LiAuH2 (R-3m)

The starting structure is a calculated one, made by putting other elements into a structure from the Materials Project or the Crystallography Open Database and relaxing it with the learned potential PET-OMat.

HSE06: hybrid DFT (VASP), gave the structure
G0W0@r2SCAN: many-body GW (VASP), at the HSE06 geometry
r2SCAN: meta-GGA DFT (VASP), relaxed for itself

Computing times, on virtual CPUs of a shared AMD EPYC server
Method | k-points | One run
HSE06 (VASP) | 5×5×5 | not given
r2SCAN (VASP) | 11×11×11 | not given
mBEEF (VASP) | 11×11×11 | not given
r2SCAN+D3(BJ) (GPAW) | 11×11×11 | 3.2 min on 2 CPUs
r2SCAN50 (VASP) | 6×6×6 | not given
G0W0@r2SCAN (VASP) | 6×6×6 | not given
QSGW (VASP) | 4×4×4 | not given
RPA@r2SCAN (VASP) | n/a | not given
One run is the wall time to compute the 4-atom cell from scratch, at fixed geometry with those k-points, plus any analysis of its bands, orbitals and charges, which differs between methods. Semilocal runs correct the energies, forces and stresses of HSE06 (VASP) for a coarse k-mesh, and a single run's time leaves them out. The RPA's time for a cell covers about twenty starts of its program, on the primitive cell and several k-meshes, which count as one run.

The G0W0@r2SCAN k-mesh misses a band edge, which was reached by a step of 0.31 eV along the r2SCAN bands. The HSE06 k-mesh is coarse, which can put its gap about 0.05 eV off.

data_LiAuH2
_symmetry_space_group_name_H-M 'R-3m'
_symmetry_Int_Tables_number 166
_cell_length_a 3.226
_cell_length_b 3.226
_cell_length_c 14.349
_cell_angle_alpha 90
_cell_angle_beta 90
_cell_angle_gamma 120
loop_
_atom_site_label
_atom_site_fract_x
_atom_site_fract_y
_atom_site_fract_z
H1 0 0 0.3852
Li1 0 0 0
Au1 0 0 0.5

At 0 K, PBEsol in the program VASP finds no imaginary vibration at the zone centre, though the machine-learned potential SevenNet-0 finds it unstable against strain. The RPA's numerical error is about 5 meV per atom in a crystal with a clear gap and 15 in one without, or at times three times that, so it doesn't resolve smaller differences. In RPA@r2SCAN (VASP), at the HSE06 geometry, this crystal's formation energy from the elements is −0.205 eV/atom.

Method | Band gap (eV) | Formation energy (eV/atom) | Volume per atom (Å³) | Harmonic-mean electron mass (m_e)
HSE06 | 1.02 | −0.254 | 10.78 | 0.120
G0W0@r2SCAN | 0.92 | n/a | n/a | n/a
r2SCAN | 0.71 | −0.299 | 10.60 | 0.112

QSGW tends to overestimate gaps. The self-consistent QSGW in the program VASP gives a band gap of 1.45 eV. r2SCAN50 typically makes a semiconductor's gap 2.2 eV too wide. The hybrid r2SCAN50 in the program VASP disagrees on the band gap, giving 3.32 eV. PBEsol in the program Quantum ESPRESSO disagrees on the band gap, giving 0.00 eV.